Relaxed structures: CoAs2

Films of CoAs2 with (010) faces were cut to different thicknesses. Each has the bulk's composition, and bare surfaces. The in-plane lattice was held at the bulk's, and all atoms relaxed.

CoAs2 (P21/c), relaxed in PBEsol (VASP):
{"group": "P2_1/c", "cell": {"a": 5.855, "b": 5.807, "c": 5.914, "beta": 116.21}, "sites": [["As", "4e", 0.1569, 0.1365, 0.3247], ["As", "4e", 0.347, 0.6348, 0.6309], ["Co", "4e", 0.2278, 0.0003, 0.7134]]}

The (010) surface of CoAs2 (P21/c), 5.8 Å film, relaxed in PBEsol (VASP):
12
Lattice="5.9148 -0.0003 0 -2.5873 5.2533 0 0 0 17.4895" pbc="T T F"
As 3.084 1.778 6.526
As -1.551 4.582 6.575
Co 2.367 3.723 7.434
Co 1.075 1.457 7.464
As 4.81 0.745 7.957
As 0.197 3.475 7.97
As 1.853 0.745 9.533
As 3.155 3.474 9.519
Co 4.033 1.457 10.027
Co -0.59 3.723 10.056
As 1.407 4.581 10.914
As 0.127 1.777 10.964

The (010) surface of CoAs2 (P21/c), 8.7 Å film, relaxed in PBEsol (VASP):
18
Lattice="5.9148 -0.0003 0 -2.5873 5.2533 0 0 0 20.3936" pbc="T T F"
As 3.045 1.826 6.435
As -1.631 4.655 6.547
Co 1.037 1.523 7.44
Co 2.315 3.748 7.421
As 4.728 0.794 8.002
As 0.124 3.53 8.008
As 1.829 0.802 9.423
As 3.187 3.419 9.422
Co 3.973 1.407 10.211
Co -0.646 3.846 10.182
As 0.14 1.834 10.972
As 1.498 4.451 10.97
As 3.204 1.723 12.386
As -1.401 4.459 12.391
Co 1.012 1.505 12.973
Co 2.291 3.73 12.954
As 4.959 0.598 13.847
As 0.282 3.427 13.959

The (010) surface of CoAs2 (P21/c), 11.6 Å film, relaxed in PBEsol (VASP):
24
Lattice="5.9148 -0.0003 0 -2.5873 5.2533 0 0 0 23.2965" pbc="T T F"
As 3.083 1.792 6.463
As -1.556 4.596 6.55
Co 1.066 1.484 7.439
Co 2.361 3.73 7.417
As 4.765 0.776 8.023
As 0.176 3.494 8.025
As 1.827 0.78 9.434
As 3.197 3.418 9.424
Co 3.974 1.404 10.214
Co -0.62 3.81 10.201
As 0.165 1.794 10.977
As 1.529 4.438 10.979
As 3.123 1.794 12.32
As -1.429 4.439 12.318
Co 1.016 1.404 13.083
Co 2.337 3.81 13.096
As 4.784 0.78 13.863
As 0.239 3.418 13.873
As 1.807 0.776 15.274
As 3.134 3.494 15.272
Co 4.023 1.484 15.858
Co -0.597 3.73 15.88
As 1.401 4.596 16.747
As 0.125 1.792 16.834
